Crystal record: V3Co6Zn2Ga (Immm)

V3Co6Zn2Ga was built from VCo2Ga (Fm-3m) by replacing 66.7% of the Ga by Zn in an ordered pattern.

The DFT code relaxed the cell in r2SCAN, with the DFT code's soft PAW datasets, plane waves to 500 eV, Gaussian smearing of 0.1 eV. A copy was also relaxed with PBEsol and the machine-learned potential PET-OMat-S.

Computing times, on virtual CPUs of a shared AMD EPYC server
Method | k-points | One run
r2SCAN | 8×8×8 | 2.1 min on 2 CPUs
PBEsol | 8×8×8 | 98 s on 2 CPUs
r2SCAN (second run) | 8×8×8 | 1.7 min on 2 CPUs
PET-OMat-S | n/a | under 1 s on 1 CPU
PBEsol+DMFT (w2dynamics) | 8×8×8 | not given
One run is the wall time to compute the 12-atom cell from scratch, at fixed geometry with those k-points, plus any analysis of its bands, orbitals and charges, which differs between methods. DMFT's k-points and times are for primitive cells, which can have fewer atoms, and one run covers its bands and all the iterations of its loop.

r2SCAN tends to overstate a metal's moments. The spins were started parallel, and another order may lie lower.

data_V3Co6Zn2Ga
_symmetry_space_group_name_H-M 'Immm'
_symmetry_Int_Tables_number 71
_cell_length_a 4.028
_cell_length_b 5.694
_cell_length_c 12.085
_cell_angle_alpha 90
_cell_angle_beta 90
_cell_angle_gamma 90
loop_
_atom_site_label
_atom_site_fract_x
_atom_site_fract_y
_atom_site_fract_z
V1 0 0 0
V2 0 0 0.3319
Co1 0 0.2488 0.5
Co2 0 0.2506 0.1663
Ga1 0 0.5 0
Zn1 0.5 0 0.1664

At 0 K, r2SCAN finds no imaginary vibration at the zone centre.

Formation energy (eV/atom): r2SCAN gives −0.196, PBEsol gives −0.233, PET-OMat-S gives −0.201
Spin moment per atom (μB): r2SCAN gives 0.34, PBEsol gives 0.33
Volume per atom (Å³): r2SCAN gives 11.55, PBEsol gives 11.32, PET-OMat-S gives 11.78
Bulk modulus (GPa): PBEsol gives 223, PET-OMat-S gives 193

It has no band gap in r2SCAN, and the states at the Fermi level are mainly Co d and V d. The hybrid HSE06 in a DFT program has no result, as its electronic state failed the program's own checks. The hybrid HISS in a DFT program has no result, as its electronic state failed the program's own checks. Dynamical mean-field theory (PBEsol+DMFT in w2dynamics; U = 7.3 eV and J = 0.88 eV on Co d; U = 4.9 eV and J = 0.64 eV on V d) describes the paramagnet at 600 K. Such results depend on U and J. The paramagnet is a Fermi liquid. It has a mass enhancement of 1.8 and no large unscreened d moment.